Relaxed structures: Ga4SeS3

A uniaxial stress strained Ga4SeS3 along [1-100]. Positive strain is tensile. The atoms and the rest of the lattice relaxed, so that the only stress is the imposed one.

Ga4SeS3 (P3m1), -2.4% uniaxial strain along [1-100], relaxed in PBE+D3(BJ) (GPAW):
{"group": "Cm", "cell": {"a": 6.169, "b": 3.673, "c": 15.648, "beta": 90.0}, "sites": [["Ga", "2a", 0.1671, 0.5, 0.8234], ["Ga", "2a", 0.1684, 0.5, 0.6668], ["Ga", "2a", 0.4987, 0.5, 0.1739], ["Ga", "2a", 0.4988, 0.5, 0.3309], ["S", "2a", 0.0051, 0, 0.5967], ["S", "2a", 0.1619, 0.5, 0.1038], ["S", "2a", 0.162, 0.5, 0.4007], ["Se", "2a", 0.0046, 0, 0.9039]]}

Ga4SeS3 (P3m1), -1.2% uniaxial strain along [1-100], relaxed in PBE+D3(BJ) (GPAW):
{"group": "Cm", "cell": {"a": 6.245, "b": 3.66, "c": 15.615, "beta": 90.0}, "sites": [["Ga", "2a", 0.1663, 0.5, 0.8236], ["Ga", "2a", 0.167, 0.5, 0.6666], ["Ga", "2a", 0.4999, 0.5, 0.1737], ["Ga", "2a", 0.4999, 0.5, 0.331], ["S", "2a", 0.0019, 0, 0.5969], ["S", "2a", 0.1649, 0.5, 0.1039], ["S", "2a", 0.165, 0.5, 0.4005], ["Se", "2a", 0.0016, 0, 0.9038]]}

Ga4SeS3 (P3m1), +1.2% uniaxial strain along [1-100], relaxed in PBE+D3(BJ) (GPAW):
{"group": "Cm", "cell": {"a": 6.396, "b": 3.639, "c": 15.537, "beta": 90.0}, "sites": [["Ga", "2a", 0.3331, 0, 0.8239], ["Ga", "2a", 0.3337, 0, 0.6661], ["Ga", "2a", 0.4999, 0.5, 0.1734], ["Ga", "2a", 0.4999, 0.5, 0.3315], ["S", "2a", 0.0018, 0, 0.5971], ["S", "2a", 0.3318, 0, 0.1043], ["S", "2a", 0.3318, 0, 0.4002], ["Se", "2a", 0.0015, 0, 0.9035]]}

Ga4SeS3 (P3m1), +2.4% uniaxial strain along [1-100], relaxed in PBE+D3(BJ) (GPAW):
{"group": "Cm", "cell": {"a": 6.472, "b": 3.63, "c": 15.493, "beta": 90.0}, "sites": [["Ga", "2a", 0.333, 0, 0.8241], ["Ga", "2a", 0.3342, 0, 0.6658], ["Ga", "2a", 0.4996, 0.5, 0.1732], ["Ga", "2a", 0.4996, 0.5, 0.3318], ["S", "2a", 0.0035, 0, 0.5972], ["S", "2a", 0.3302, 0, 0.1045], ["S", "2a", 0.3302, 0, 0.4], ["Se", "2a", 0.003, 0, 0.9033]]}

Ga4SeS3 (P3m1), +2.4% uniaxial strain along [1-100], other dimensions held, relaxed in PBE+D3(BJ) (GPAW):
{"group": "Cm", "cell": {"a": 6.472, "b": 3.649, "c": 15.581, "beta": 90.0}, "sites": [["Ga", "2a", 0.3329, 0, 0.1762], ["Ga", "2a", 0.334, 0, 0.3338], ["Ga", "2a", 0.4998, 0.5, 0.6686], ["Ga", "2a", 0.4998, 0.5, 0.8265], ["S", "2a", 0.0027, 0, 0.4018], ["S", "2a", 0.3309, 0, 0.8946], ["S", "2a", 0.3309, 0, 0.6009], ["Se", "2a", 0.0023, 0, 0.0976]]}
